Tetragonal Hf2Co2Ga from first principles

The starting structure is that of Hf2Ni2Sn (P42/mnm), with Ni replaced by Co, and Sn replaced by Ga.

VASP relaxed the atoms and the lattice in PBE, with PBE PAW potentials (Co, Ga_d, Hf_pv), a 520 eV cutoff, Gaussian smearing of 0.1 eV and 4×4×4 k-points along the computed cell's own vectors. The spins are collinear and spin–orbit coupling is left out, so no moment has an orbital part. An atom's moment is the part within a sphere round it, so the atoms' moments needn't add up to the cell's.

Computing times, on virtual CPUs of a shared server
Method | k-points | Work | Runs | Total CPU time
PBE (VASP) | 4×4×4 | 1 cell of 20 atoms, relaxed | 5 | 3.3 h
A total includes any relaxation, mostly from another method's geometry, and further runs for band edges, spin states, other properties or references, whose cells and meshes can differ.

The PBE formation energy is against the pure elements, each relaxed by the same method, and has no fitted corrections. In a test on known compounds, such values lay typically 0.05 eV per atom from measured enthalpies, and over 0.18 in one case of ten. It doesn't show whether the crystal is stable against other compounds.

The crystal is tetragonal (P4/mbm). Its 20-atom cell in JSON:
{"lattice_angstrom": [[6.8996, 0.0, 0.0], [0.0, 6.8996, 0.0], [0.0, 0.0, 6.5911]], "species": ["Co", "Co", "Co", "Co", "Co", "Co", "Co", "Co", "Ga", "Ga", "Ga", "Ga", "Hf", "Hf", "Hf", "Hf", "Hf", "Hf", "Hf", "Hf"], "fractional": [[0.3716, 0.3716, 0.25], [0.8716, 0.1284, 0.75], [0.1284, 0.8716, 0.75], [0.6284, 0.6284, 0.25], [0.1284, 0.8716, 0.25], [0.8716, 0.1284, 0.25], [0.3716, 0.3716, 0.75], [0.6284, 0.6284, 0.75], [0.5, 0.0, 0.25], [0.5, 0.0, 0.75], [0.0, 0.5, 0.25], [0.0, 0.5, 0.75], [0.1715, 0.1715, 0.0], [0.6715, 0.3285, 0.5], [0.3285, 0.6715, 0.5], [0.8285, 0.8285, 0.0], [0.6715, 0.3285, 0.0], [0.8285, 0.8285, 0.5], [0.1715, 0.1715, 0.5], [0.3285, 0.6715, 0.0]]}

Spin moments in μB, in the same order of atoms:
PBE: 0.00 0.00 0.00 0.00 0.00 0.00 0.00 0.00 0.00 0.00 0.00 0.00 0.00 0.00 0.00 0.00 0.00 0.00 0.00 0.00

Net spin moment of the 20-atom cell: PBE gives 0.00 μB
Formation energy: PBE gives −0.431 eV/atom
Volume: PBE gives 15.69 Å³ per atom

In PBE the state given has no atom with a moment of 0.1 μB or more, and no gap or one of under 0.1 eV. Its spins started with sizes of 2.5 μB on Co. The crystal was first relaxed from a start with parallel spins, and two other patterns of signs were then tried at that geometry. Both ended with much the same moments as the first. An order that wasn't tried may lie lower. The relaxation kept the symmetry of the atoms and their starting spins. Any distortions of under 0.02 Å were then averaged out. The crystal started in the space group P42/mnm and ended in P4/mbm.